Computed properties of Au2C3S3 (P-1)

This crystal was modelled from Cu2C3S3 (P-1) by replacing Cu by Au.

We optimised the atoms and lattice with plane-wave PBEsol in VASP, keeping the symmetry. For comparison we relaxed it with the machine-learned potential PET-OMAD-S and r2SCAN (GPAW).

Computing times, on virtual CPUs of a shared Intel Xeon server
Method | k-points | One run
PBEsol (VASP) | 9×5×5 | not given
r2SCAN (GPAW) | 9×5×5 | 20 min on 8 CPUs
PET-OMAD-S | n/a | under 1 s on 1 CPU
One run is the wall time to compute the 16-atom cell from scratch, at fixed geometry with those k-points, plus any analysis of its bands, orbitals and charges, which differs between methods.

An atom moved by 1.2 Å as the cell relaxed, so its bonds may not be those that it was built with. The cell's proportions changed by 32% as it relaxed. The relaxed crystal lies within 0.1 Å of the higher symmetry C2/m. In a test of crystals so near a higher symmetry, about one in twenty had stopped over 1 meV per atom short of its minimum. The formation energy's elemental references include diamond-cubic C and the S8 molecule.

{"space_group": "P-1 (No. 2)", "abc_angstrom": [4.369, 8.33, 8.918], "angles": [117.46, 103.49, 91.1], "sites": [["C", "2i", 0.3147, 0.0774, 0.4075], ["C", "2i", 0.5965, 0.0949, 0.6882], ["C", "2i", 0.4097, 0.1707, 0.5925], ["S", "2i", 0.065, 0.182, 0.3025], ["S", "2i", 0.2848, 0.7892, 0.0821], ["S", "2i", 0.2678, 0.3813, 0.6977], ["Au", "1a", 0, 0, 0], ["Au", "1e", 0.5, 0.5, 0], ["Au", "2i", 0.4023, 0.4057, 0.3122]]}

Property | PBEsol | PET-OMAD-S | r2SCAN
Formation energy (eV/atom) | 0.119 | 0.130 | n/a
Volume per atom (Å³) | 17.31 | 17.65 | 17.78
Bulk modulus (GPa) | n/a | 23 | n/a

It has no band gap in PBEsol.

At 0 K, PET-OMAD-S finds no imaginary vibration in a supercell of 32 atoms. In PBEsol it is unstable against its elements.